Relaxed structures: LiTiRhSi

In LiTiRhSi, every Si atom was replaced by Sn or Pb. Each began in the structure of LiTiRhSi, and the atoms and the lattice relaxed within its symmetry.

LiTiRhSi (F-43m), relaxed in AM05 (SIESTA):
{"group": "F-43m", "cell": {"a": 5.917}, "sites": [["Li", "4a", 0, 0, 0], ["Rh", "4b", 0, 0, 0.5], ["Si", "4d", 0.25, 0.25, 0.75], ["Ti", "4c", 0.25, 0.25, 0.25]]}

LiTiRhPb (F-43m), relaxed in AM05 (SIESTA):
{"group": "F-43m", "cell": {"a": 6.348}, "sites": [["Li", "4a", 0, 0, 0], ["Pb", "4d", 0.25, 0.25, 0.75], ["Rh", "4b", 0, 0, 0.5], ["Ti", "4c", 0.25, 0.25, 0.25]]}
